Relaxed structures: Ga2AlAsSb2

The amount of Sn in Ga2AlAsSb2 was varied, by putting it in place of one As atom in cells of 48 and 24 atoms. In each cell the atoms and the lattice relaxed.

Ga2AlAsSb2 (C222), relaxed in PBEsol (our DFT code):
{"group": "C222", "cell": {"a": 5.977, "b": 17.86, "c": 5.981}, "sites": [["Al", "4k", 0.25, 0.25, 0.7761], ["As", "4g", 0, 0.1672, 0], ["Ga", "8l", 0.2406, 0.0871, 0.2448], ["Sb", "2b", 0, 0.5, 0], ["Sb", "2d", 0, 0, 0.5], ["Sb", "4h", 0, 0.3299, 0.5]]}

Ga2AlAsSb2 (C222), relaxed in HSE06 (our DFT code):
{"group": "C222", "cell": {"a": 5.997, "b": 17.938, "c": 6.001}, "sites": [["Al", "4k", 0.25, 0.25, 0.7748], ["As", "4g", 0, 0.1677, 0], ["Ga", "8l", 0.2405, 0.0872, 0.2445], ["Sb", "2b", 0, 0.5, 0], ["Sb", "2d", 0, 0, 0.5], ["Sb", "4h", 0, 0.33, 0.5]]}

Ga2AlAsSb2 (C222), relaxed in LDA (CP2K):
{"group": "C222", "cell": {"a": 5.929, "b": 17.714, "c": 5.931}, "sites": [["Al", "4k", 0.25, 0.25, 0.7749], ["As", "4g", 0, 0.1673, 0], ["Ga", "8l", 0.241, 0.0869, 0.2451], ["Sb", "2b", 0, 0.5, 0], ["Sb", "2d", 0, 0, 0.5], ["Sb", "4h", 0, 0.33, 0.5]]}

Sn substituting for As in Ga2AlAsSb2 (C222), 12.5% Sn, relaxed in r2SCAN (our DFT code):
48
Lattice="3.0089 -8.9929 6.0124 3.0089 8.9929 6.0124 -12.0268 0 -0.0045" pbc="T T T"
Sb -9.02 0.002 -0.003
Ga -1.403 -1.578 1.439
Ga -4.54 1.558 1.449
Ga -7.47 -1.557 1.492
Ga -10.574 1.576 1.466
Sb -9.063 -3.058 2.977
Sb -2.966 -3.032 2.977
Sb -5.998 0.025 2.989
Sb 0.004 0.003 3.004
Sb -9.004 3.033 3.024
Sb -3.009 3.053 3.011
Ga -4.513 -1.527 4.487
Ga -1.415 1.6 4.546
Al -7.621 -4.575 4.602
Al -1.495 -4.485 4.648
Ga 1.447 -1.56 4.552
Ga -7.462 1.539 4.566
Al 1.508 4.514 4.641
Al -4.492 4.496 4.69
As -2.954 -6.011 5.993
As 2.958 -6.011 6.029
Sn -6.011 -3.028 6.009
As 0.002 -3.013 6.011
Sb -2.971 0.015 5.975
Sb 2.975 0.015 6.048
As -6.011 3.003 6.009
As 0.002 3.056 6.011
As -9 5.981 5.967
Sb 0.002 8.955 6.011
As -3.023 5.981 6.051
Al -7.53 4.496 7.329
Al -4.402 -4.575 7.416
Al 1.5 -4.485 7.375
Al -1.503 4.514 7.381
Ga -1.443 -1.56 7.471
Ga -7.51 -1.527 7.531
Ga -4.561 1.539 7.452
Ga 1.419 1.6 7.477
Sb -2.959 -3.058 9.041
Sb 2.971 -3.032 9.046
Sb -6.024 0.025 9.029
Sb 0 0.003 9.018
Sb -3.019 3.033 8.994
Sb 3.013 3.053 9.011
Ga -4.552 -1.557 10.526
Ga 1.407 -1.578 10.584
Ga -1.448 1.576 10.552
Ga 4.544 1.558 10.574

Sn substituting for As in Ga2AlAsSb2 (C222), 12.5% Sn, relaxed in PBEsol (our DFT code):
48
Lattice="3.0007 -8.9673 5.9944 3.0007 8.9673 5.9944 -11.9895 0 -0.0067" pbc="T T T"
Sb -8.992 0.001 -0.005
Ga -1.394 -1.574 1.433
Ga -4.522 1.552 1.443
Ga -7.45 -1.55 1.491
Ga -10.538 1.572 1.461
Sb -9.036 -3.052 2.967
Sb -2.954 -3.024 2.966
Sb -5.979 0.026 2.979
Sb 0.005 0.004 2.996
Sb -8.972 3.025 3.013
Sb -3 3.046 3.001
Ga 1.445 -1.554 4.538
Ga -4.497 -1.523 4.469
Ga -1.409 1.597 4.529
Al -7.598 -4.563 4.592
Al -1.49 -4.471 4.636
Ga -7.44 1.533 4.551
Al 1.504 4.503 4.629
Al -4.478 4.483 4.68
As -8.968 5.97 5.943
As -2.942 -6.003 5.971
As 2.949 -6.003 6.014
Sn -5.991 -3.017 5.989
As 0.003 -2.998 5.993
Sb -2.96 0.014 5.953
Sb 2.966 0.014 6.033
As -5.991 2.986 5.989
As 0.003 3.043 5.993
As -3.015 5.97 6.036
Sb 0.003 8.924 5.993
Al 1.497 -4.471 7.35
Al -7.505 4.483 7.299
Al -4.385 -4.563 7.387
Ga -1.438 -1.554 7.448
Ga -4.543 1.533 7.427
Al -1.498 4.503 7.357
Ga -7.486 -1.523 7.51
Ga 1.416 1.597 7.456
Sb -2.946 -3.052 9.012
Sb 2.961 -3.024 9.02
Sb -6.004 0.026 8.999
Sb 0.001 0.004 8.99
Sb -3.01 3.025 8.966
Sb 3.007 3.046 8.984
Ga -4.533 -1.55 10.488
Ga -1.444 1.572 10.518
Ga 4.529 1.552 10.542
Ga 1.401 -1.574 10.552

Sn substituting for As in Ga2AlAsSb2 (C222), 12.5% Sn, relaxed in HSE06 (our DFT code):
48
Lattice="3.0164 -8.9977 6.0109 3.0164 8.9977 6.0109 -12.0519 0 -0.0068" pbc="T T T"
Sb -9.039 -0.001 -0.005
Ga -1.405 -1.58 1.439
Ga -4.546 1.557 1.449
Ga -7.485 -1.56 1.491
Ga -10.594 1.578 1.462
Sb -9.081 -3.063 2.974
Sb -2.97 -3.036 2.977
Sb -6.012 0.023 2.989
Sb 0.006 0.003 3.003
Sb -9.022 3.038 3.019
Sb -3.014 3.055 3.009
Ga 1.452 -1.562 4.549
Ga -4.515 -1.526 4.487
Ga -1.415 1.604 4.542
Al -7.637 -4.577 4.6
Al -1.498 -4.488 4.644
Ga -7.477 1.544 4.562
Al 1.511 4.519 4.635
Al -4.5 4.499 4.682
As -2.958 -6.015 5.992
As 2.965 -6.015 6.026
Sn -6.023 -3.03 6.006
As 0.003 -3.018 6.009
Sb -2.971 0.019 5.974
Sb 2.978 0.019 6.045
As -6.023 3.008 6.006
As 0.003 3.061 6.009
As -9.018 5.98 5.964
As -3.027 5.98 6.048
Sb 0.003 8.956 6.009
Al -7.545 4.499 7.329
Al -4.408 -4.577 7.412
Al 1.505 -4.488 7.375
Ga -4.568 1.544 7.45
Al -1.505 4.519 7.384
Ga -1.445 -1.562 7.469
Ga -7.53 -1.526 7.524
Ga 1.422 1.604 7.477
Sb -2.964 -3.063 9.038
Sb 2.977 -3.036 9.042
Sb -6.033 0.023 9.023
Sb 0 0.003 9.016
Sb -3.023 3.038 8.993
Sb 3.021 3.055 9.01
Ga -4.56 -1.56 10.521
Ga -1.451 1.578 10.55
Ga 1.412 -1.58 10.579
Ga 4.553 1.557 10.569

Sn substituting for As in Ga2AlAsSb2 (C222), 12.5% Sn, relaxed in LDA (CP2K):
48
Lattice="2.9755 -8.8905 5.9431 2.9755 8.8905 5.9431 -11.8898 0 -0.006" pbc="T T T"
Sb -8.917 0.001 -0.005
Ga -1.389 -1.557 1.425
Ga -4.486 1.538 1.434
Ga -7.389 -1.535 1.477
Ga -10.449 1.556 1.45
Sb -8.957 -3.026 2.944
Sb -2.934 -2.998 2.943
Sb -5.929 0.023 2.955
Sb 0.006 0.003 2.97
Sb -8.898 3 2.987
Sb -2.975 3.02 2.976
Ga -4.467 -1.514 4.437
Ga 1.435 -1.539 4.497
Ga -7.38 1.518 4.509
Ga -1.402 1.577 4.49
Al -7.523 -4.513 4.552
Al -1.479 -4.433 4.59
Al -4.442 4.446 4.63
Al 1.492 4.462 4.583
As -2.923 -5.944 5.924
Sn -5.942 -2.991 5.939
As 0.003 -2.976 5.942
Sb -2.94 0.011 5.903
As -5.942 2.964 5.939
As 0.003 3.016 5.942
As -8.896 5.916 5.896
Sb 0.003 8.853 5.942
As 2.929 -5.944 5.959
Sb 2.946 0.011 5.98
As -2.988 5.916 5.981
Al -7.442 4.446 7.247
Al -4.361 -4.513 7.325
Al 1.485 -4.433 7.293
Al -1.485 4.462 7.3
Ga -7.417 -1.514 7.44
Ga -1.429 -1.539 7.386
Ga -4.504 1.518 7.368
Ga 1.408 1.577 7.393
Sb -2.926 -3.026 8.933
Sb 2.94 -2.998 8.94
Sb -5.954 0.023 8.922
Sb 0 0.003 8.913
Sb -2.986 3 8.891
Sb 2.981 3.02 8.908
Ga -4.495 -1.535 10.4
Ga 4.492 1.538 10.449
Ga -1.435 1.556 10.427
Ga 1.395 -1.557 10.458

Sn substituting for As in Ga2AlAsSb2 (C222), 25% Sn, relaxed in r2SCAN (our DFT code):
24
Lattice="5.9903 0.0019 5.9923 -6.0249 0.002 6.0268 3.0039 -9.0978 -0.0115" pbc="T T T"
Al 1.487 -4.518 1.365
Sb 3.011 -9.066 2.959
Sb -0.015 -6.034 2.974
Sb 2.998 -3.055 2.997
Ga 1.546 -7.521 4.527
Ga 1.466 -1.523 4.488
Al -1.587 -4.655 4.615
Al 4.494 -4.537 4.635
Sb -0.056 -9.051 6.019
As 3.046 -6.106 5.989
As -3.08 -6.024 6.027
Sn -0.02 -3.022 6.017
As 5.991 -3.047 5.989
Sb 3.023 -0.031 5.988
Ga 4.467 -7.578 7.443
Al 1.568 -4.672 7.391
Ga -1.611 -7.451 7.457
Ga 4.563 -1.601 7.466
Ga -1.515 -1.495 7.522
Sb 2.961 -9.054 9.034
Sb -0.019 -6.029 9.039
Sb 2.977 -3.067 9.004
Ga 1.403 -1.575 10.548
Ga 1.521 -7.509 10.595

Sn substituting for As in Ga2AlAsSb2 (C222), 25% Sn, relaxed in PBEsol (our DFT code):
24
Lattice="5.9704 0.0017 5.9739 -6.0075 0.0025 6.0111 2.9951 -9.0664 -0.0124" pbc="T T T"
Al 1.482 -4.501 1.36
Sb 3.002 -9.033 2.949
Sb -0.017 -6.012 2.965
Sb 2.989 -3.045 2.988
Ga 1.538 -7.495 4.512
Ga 1.461 -1.518 4.473
Al -1.581 -4.635 4.605
Al 4.478 -4.523 4.624
Sb -0.06 -9.019 6.001
As 3.038 -6.094 5.97
As -3.073 -6.005 6.012
Sn -0.02 -3.006 6.001
As 5.971 -3.03 5.97
Sb 3.016 -0.036 5.97
Ga 4.455 -7.557 7.42
Ga -1.607 -7.422 7.437
Al 1.562 -4.656 7.364
Ga 4.547 -1.598 7.447
Ga -1.514 -1.489 7.502
Sb 2.95 -9.021 9.008
Sb -0.02 -6.006 9.014
Sb 2.965 -3.058 8.979
Ga 1.395 -1.57 10.515
Ga 1.513 -7.482 10.566

Sn substituting for As in Ga2AlAsSb2 (C222), 25% Sn, relaxed in HSE06 (our DFT code):
24
Lattice="6.0003 -0.0066 6.0003 -6.0112 0.0033 6.0112 3.0104 -9.1415 -0.0002" pbc="T T T"
Al 1.49 -4.542 1.369
Sb 3.02 -9.112 2.966
Sb -0.003 -6.063 2.978
Sb 3.005 -3.083 3.005
Ga 1.56 -7.555 4.53
Ga 1.482 -1.512 4.485
Al -1.577 -4.671 4.602
Al 4.508 -4.569 4.643
Sb -0.043 -9.095 6.016
As 3.064 -6.14 5.998
As -3.061 -6.049 6.021
Sn 0 -3.051 6.016
As 6.003 -3.074 6
Sb 3.041 -0.037 5.998
Al 1.584 -4.7 7.393
Ga 4.487 -7.617 7.453
Ga -1.592 -7.483 7.453
Ga 4.574 -1.623 7.473
Ga -1.505 -1.49 7.511
Sb 2.989 -9.107 9.045
Sb 0.006 -6.066 9.04
Sb 2.994 -3.098 9.008
Ga 1.423 -1.596 10.543
Ga 1.548 -7.546 10.595

Sn substituting for As in Ga2AlAsSb2 (C222), 25% Sn, relaxed in LDA (CP2K):
24
Lattice="5.9212 0.0019 5.9238 -5.9558 0.0023 5.9584 2.9695 -8.9848 -0.0118" pbc="T T T"
Al 1.472 -4.462 1.353
Sb 2.976 -8.955 2.928
Sb -0.016 -5.957 2.941
Sb 2.964 -3.016 2.961
Ga 1.447 -1.511 4.441
Ga 1.523 -7.431 4.474
Al -1.558 -4.584 4.563
Al 4.439 -4.482 4.578
As 3.007 -6.032 5.922
Sn -0.019 -2.981 5.947
As 5.921 -3.006 5.92
Sb 2.988 -0.032 5.918
Sb -0.056 -8.943 5.95
As -3.04 -5.949 5.957
Al 1.539 -4.602 7.304
Ga 4.418 -7.486 7.361
Ga -1.589 -7.363 7.377
Ga 4.505 -1.579 7.385
Ga -1.493 -1.483 7.431
Sb 2.927 -8.944 8.928
Sb -0.017 -5.951 8.936
Sb 2.942 -3.031 8.903
Ga 1.387 -1.554 10.424
Ga 1.503 -7.417 10.47
